Relaxed structures: Ca2HgSn

In Ca2HgSn, every Hg atom was replaced by Zn or Cd. Each began in the structure of Ca2HgSn, and the atoms and the lattice relaxed within its symmetry.

Ca2HgSn (Fm-3m), relaxed in r2SCAN (VASP):
{"group": "Fm-3m", "cell": {"a": 7.651}, "sites": [["Ca", "8c", 0.25, 0.25, 0.25], ["Hg", "4a", 0, 0, 0], ["Sn", "4b", 0, 0, 0.5]]}

Ca2HgSn (Fm-3m), relaxed in PBEsol (GPAW):
{"group": "Fm-3m", "cell": {"a": 7.554}, "sites": [["Ca", "8c", 0.25, 0.25, 0.25], ["Hg", "4a", 0, 0, 0], ["Sn", "4b", 0, 0, 0.5]]}

Ca2HgSn (Fm-3m), relaxed in AM05 (VASP):
{"group": "Fm-3m", "cell": {"a": 7.577}, "sites": [["Ca", "8c", 0.25, 0.25, 0.25], ["Hg", "4a", 0, 0, 0], ["Sn", "4b", 0, 0, 0.5]]}

Ca2HgSn (Fm-3m), relaxed in r2SCAN+SOC (VASP):
{"group": "Fm-3m", "cell": {"a": 7.632}, "sites": [["Ca", "8c", 0.25, 0.25, 0.25], ["Hg", "4a", 0, 0, 0], ["Sn", "4b", 0, 0, 0.5]]}

Ca2HgSn (Fm-3m), relaxed in WC (SIESTA):
{"group": "Fm-3m", "cell": {"a": 7.524}, "sites": [["Ca", "8c", 0.25, 0.25, 0.25], ["Hg", "4a", 0, 0, 0], ["Sn", "4b", 0, 0, 0.5]]}

Ca2ZnSn (Fm-3m), relaxed in r2SCAN (VASP):
{"group": "Fm-3m", "cell": {"a": 7.529}, "sites": [["Ca", "8c", 0.25, 0.25, 0.25], ["Sn", "4b", 0, 0, 0.5], ["Zn", "4a", 0, 0, 0]]}

Ca2ZnSn (Fm-3m), relaxed in AM05 (VASP):
{"group": "Fm-3m", "cell": {"a": 7.446}, "sites": [["Ca", "8c", 0.25, 0.25, 0.25], ["Sn", "4b", 0, 0, 0.5], ["Zn", "4a", 0, 0, 0]]}

Ca2ZnSn (Fm-3m), relaxed in r2SCAN+SOC (VASP):
{"group": "Fm-3m", "cell": {"a": 7.531}, "sites": [["Ca", "8c", 0.25, 0.25, 0.25], ["Sn", "4b", 0, 0, 0.5], ["Zn", "4a", 0, 0, 0]]}

Ca2ZnSn (Fm-3m), relaxed in WC (SIESTA):
{"group": "Fm-3m", "cell": {"a": 7.413}, "sites": [["Ca", "8c", 0.25, 0.25, 0.25], ["Sn", "4b", 0, 0, 0.5], ["Zn", "4a", 0, 0, 0]]}

Ca2CdSn (Fm-3m), relaxed in r2SCAN (VASP):
{"group": "Fm-3m", "cell": {"a": 7.642}, "sites": [["Ca", "8c", 0.25, 0.25, 0.25], ["Cd", "4a", 0, 0, 0], ["Sn", "4b", 0, 0, 0.5]]}

Ca2CdSn (Fm-3m), relaxed in PBEsol (GPAW):
{"group": "Fm-3m", "cell": {"a": 7.538}, "sites": [["Ca", "8c", 0.25, 0.25, 0.25], ["Cd", "4a", 0, 0, 0], ["Sn", "4b", 0, 0, 0.5]]}

Ca2CdSn (Fm-3m), relaxed in AM05 (VASP):
{"group": "Fm-3m", "cell": {"a": 7.565}, "sites": [["Ca", "8c", 0.25, 0.25, 0.25], ["Cd", "4a", 0, 0, 0], ["Sn", "4b", 0, 0, 0.5]]}

Ca2CdSn (Fm-3m), relaxed in r2SCAN+SOC (VASP):
{"group": "Fm-3m", "cell": {"a": 7.645}, "sites": [["Ca", "8c", 0.25, 0.25, 0.25], ["Cd", "4a", 0, 0, 0], ["Sn", "4b", 0, 0, 0.5]]}

Ca2CdSn (Fm-3m), relaxed in WC (SIESTA):
{"group": "Fm-3m", "cell": {"a": 7.543}, "sites": [["Ca", "8c", 0.25, 0.25, 0.25], ["Cd", "4a", 0, 0, 0], ["Sn", "4b", 0, 0, 0.5]]}

Ca2ZnSn (Fm-3m), held on the lattice of Ca2HgSn, relaxed in r2SCAN (VASP):
{"group": "Fm-3m", "cell": {"a": 7.651}, "sites": [["Ca", "8c", 0.25, 0.25, 0.25], ["Sn", "4b", 0, 0, 0.5], ["Zn", "4a", 0, 0, 0]]}

Ca2ZnSn (Fm-3m), held on the lattice of Ca2HgSn, relaxed in PBEsol (GPAW):
{"group": "Fm-3m", "cell": {"a": 7.553}, "sites": [["Ca", "8c", 0.25, 0.25, 0.25], ["Sn", "4b", 0, 0, 0.5], ["Zn", "4a", 0, 0, 0]]}

Ca2ZnSn (Fm-3m), held on the lattice of Ca2HgSn, relaxed in AM05 (VASP):
{"group": "Fm-3m", "cell": {"a": 7.577}, "sites": [["Ca", "8c", 0.25, 0.25, 0.25], ["Sn", "4b", 0, 0, 0.5], ["Zn", "4a", 0, 0, 0]]}

Ca2ZnSn (Fm-3m), held on the lattice of Ca2HgSn, relaxed in r2SCAN+SOC (VASP):
{"group": "Fm-3m", "cell": {"a": 7.632}, "sites": [["Ca", "8c", 0.25, 0.25, 0.25], ["Sn", "4b", 0, 0, 0.5], ["Zn", "4a", 0, 0, 0]]}

Ca2ZnSn (Fm-3m), held on the lattice of Ca2HgSn, relaxed in WC (SIESTA):
{"group": "Fm-3m", "cell": {"a": 7.522}, "sites": [["Ca", "8c", 0.25, 0.25, 0.25], ["Sn", "4b", 0, 0, 0.5], ["Zn", "4a", 0, 0, 0]]}
